Relaxed structures: ZrTaRu

Films of ZrTaRu were cut with (100) or (110) faces. Each has the bulk's composition, and bare surfaces. The in-plane lattice was held at the bulk's, and all atoms relaxed.

ZrTaRu (I4mm), relaxed in PBEsol:
{"group": "I4mm", "cell": {"a": 3.185, "c": 10.222}, "sites": [["Ru", "2a", 0, 0, 0.3329], ["Ta", "2a", 0, 0, 0.6855], ["Zr", "2a", 0, 0, 0.9995]]}

The (100) surface of ZrTaRu (I4mm), 11.1 Å film, relaxed in r2SCAN:
21
Lattice="10.3529 0 0 0 3.2016 0 0 0 22.5541" pbc="T T F"
Zr 5.267 1.601 6.391
Ta 2.196 1.601 6.672
Ru 8.465 1.601 6.759
Zr 10.324 0 7.922
Ru 3.489 0 8.085
Ta 7.064 0 8.105
Ta 1.873 1.601 9.69
Zr 5.127 1.601 9.689
Ru 8.586 1.601 9.716
Ru 3.371 0 11.277
Ta 7.077 0 11.277
Zr 10.305 0 11.277
Ru 8.586 1.601 12.838
Ta 1.873 1.601 12.864
Zr 5.127 1.601 12.866
Ta 7.064 0 14.449
Ru 3.489 0 14.469
Zr 10.324 0 14.633
Ru 8.465 1.601 15.795
Ta 2.196 1.601 15.882
Zr 5.267 1.601 16.163

The (100) surface of ZrTaRu (I4mm), 11.1 Å film, relaxed in PBEsol:
21
Lattice="10.2218 0 0 0 3.1845 0 0 0 22.5541" pbc="T T F"
Zr 5.214 1.592 6.405
Ta 2.186 1.592 6.684
Ru 8.326 1.592 6.774
Zr 10.196 0 7.923
Ru 3.457 0 8.114
Ta 6.959 0 8.138
Ta 1.839 1.592 9.687
Zr 5.061 1.592 9.698
Ru 8.488 1.592 9.722
Ru 3.329 0 11.277
Ta 6.984 0 11.277
Zr 10.18 0 11.277
Ru 8.488 1.592 12.832
Ta 1.839 1.592 12.867
Zr 5.061 1.592 12.856
Ru 3.457 0 14.44
Ta 6.959 0 14.416
Zr 10.196 0 14.631
Ru 8.326 1.592 15.78
Ta 2.186 1.592 15.871
Zr 5.214 1.592 16.149

The (110) surface of ZrTaRu (I4mm), 11.3 Å film, relaxed in r2SCAN:
15
Lattice="5.6498 0.0157 0 -1.8257 4.1433 0 0 0 22.0077" pbc="T T F"
Zr -0.868 2.092 6.325
Ru 1.619 0.713 6.645
Ta 1.933 3.326 6.619
Zr 0.01 0.004 8.696
Ta 3.008 1.325 8.734
Ru 0.675 2.771 8.747
Ru 1.594 0.702 11.004
Zr -0.896 2.079 11.004
Ta 2.083 3.392 11.004
Zr 0.01 0.004 13.312
Ta 3.008 1.325 13.274
Ru 0.675 2.771 13.26
Ru 1.619 0.713 15.363
Ta 1.933 3.326 15.389
Zr -0.868 2.092 15.683

The (110) surface of ZrTaRu (I4mm), 11.3 Å film, relaxed in PBEsol:
15
Lattice="5.585 0.0003 0 -1.816 4.1212 0 0 0 22.0077" pbc="T T F"
Zr -0.876 2.075 6.351
Ta 1.914 3.304 6.635
Ru 1.594 0.702 6.669
Zr 0.01 0.004 8.708
Ta 2.978 1.312 8.747
Ru 0.655 2.749 8.764
Ru 1.57 0.692 11.004
Zr -0.891 2.068 11.004
Ta 2.057 3.367 11.004
Ru 0.655 2.749 13.244
Zr 0.01 0.004 13.3
Ta 2.978 1.312 13.26
Ru 1.594 0.702 15.338
Ta 1.914 3.304 15.373
Zr -0.876 2.075 15.657
